Relaxed structures: TiO2

In TiO2, every Ti atom was replaced by Ge, Sn or Hf. Each began in the structure of TiO2, and the atoms and the lattice relaxed within its symmetry.

SnO2 (P42/mnm), held on the lattice of TiO2, relaxed in LDA (VASP):
{"group": "P4_2/mnm", "cell": {"a": 4.555, "c": 2.923}, "sites": [["O", "4g", 0.1999, 0.8001, 0], ["Sn", "2b", 0, 0, 0.5]]}
